GaY2BAs4 (Pm)

This crystal was modelled from GaAl2BN4 (Pm; itself made from AlN by substitution) by replacing Al by Y, then replacing N by As.

Method
The geometry is from PBEsol (VASP, 520 eV cutoff) under symmetry constraints. Values from the machine-learned potential PET-MAD-S 1.6 follow a separate relaxation.

Computing times, on virtual CPUs of a shared server
Method | k-points | One run
PBEsol (VASP) | 7×11×6 | 3.6 min on 2 CPUs
TPSS (VASP) | 7×11×6 | 4 min on 6 CPUs
PET-MAD-S 1.6 | n/a | under 1 s on 1 CPU
One run is the wall time to compute the 8-atom cell from scratch, at fixed geometry with those k-points, plus any analysis of its bands, orbitals and charges, which differs between methods.

The density of states is a broadened average over interpolated bands, and can be 20% or more from the value at the Fermi level itself.

Structure
data_GaY2BAs4
_symmetry_space_group_name_H-M 'Pm'
_symmetry_Int_Tables_number 6
_cell_length_a 5.703
_cell_length_b 3.817
_cell_length_c 8.004
_cell_angle_alpha 90
_cell_angle_beta 91.25
_cell_angle_gamma 90
loop_
_atom_site_label
_atom_site_fract_x
_atom_site_fract_y
_atom_site_fract_z
B1 0.4266 0.5 0.1346
As1 0.0717 0 0.6259
As2 0.588 0.5 0.9013
As3 0.6411 0.5 0.3472
As4 0.2232 0 0.1339
Y1 0.5675 0 0.6362
Y2 0.0819 0.5 0.8814
Ga1 0.9199 0 0.3396

Properties
Method | Formation energy (eV/atom) | Volume per atom (Å³) | Bulk modulus (GPa) | Density of states at E_F (states/eV per atom)
PBEsol | −0.572 | 21.77 | n/a | 0.17
PET-MAD-S 1.6 | −0.725 | 22.42 | 73 | n/a

It has no band gap in PBEsol, and the states at the Fermi level are mainly Y d and As p.

Stability
At 0 K, PET-MAD-S 1.6 finds no imaginary vibration in a supercell of 32 atoms.